Crystal record: Mg2SnZnO4 (I4mm)

This crystal was built from Mg2SnGeO4 (Cm; itself made from SnO by substitution) by replacing Ge by Zn.

How was it computed?
VASP relaxed the cell in PBEsol, with PBE PAW potentials (O, Mg, Zn, Sn_d), a 520 eV cutoff, Gaussian smearing of 0.02 eV. That geometry also served for mBJ (VASP).

Computing times, on virtual CPUs of a shared server
Method | k-points | One run
PBEsol (VASP) | 9×9×3 | 2.2 min on 1 CPU
mBJ (VASP) | 9×9×3 | 3.9 min on 1 CPU
One run is the wall time to compute the 8-atom cell from scratch, at fixed geometry with those k-points, plus any analysis of its bands, orbitals and charges, which differs between methods.

An atom moved by 0.9 Å as the cell relaxed, so its bonds may not be those that it was built with. The cell's proportions changed by 24% as it relaxed.

Where are the atoms?
The crystal is tetragonal (I4mm). Its primitive cell in JSON:
{"lattice_angstrom": [[2.1643, 2.1745, -0.2105], [2.1643, -2.1745, -0.2105], [-3.1161, 0.0, -9.5756]], "species": ["O", "O", "O", "O", "Mg", "Mg", "Zn", "Sn"], "fractional": [[0.3523, 0.3523, 0.0693], [0.5543, 0.5543, 0.4732], [0.9433, 0.9433, 0.2511], [0.1586, 0.1586, 0.6818], [0.055, 0.055, 0.4746], [0.6621, 0.6621, 0.6888], [0.4528, 0.4528, 0.2703], [0.8216, 0.8216, 0.0078]]}

Zn has 6 O at 1.98 to 2.18 Å; Sn has 5 O at 2.26 to 2.39 Å.

What does the calculation predict?
Band gap (eV): PBEsol gives 1.56, mBJ gives 2.70
Formation energy (eV/atom): PBEsol gives −1.922
Volume per atom (Å³): PBEsol gives 11.62
Harmonic-mean electron mass (m_e): PBEsol gives 0.308

In PBEsol the gap is indirect; the valence edge is mainly O p. The machine-learned potential MACE-MPA-0 has no result, as it relaxes the parent to another structure.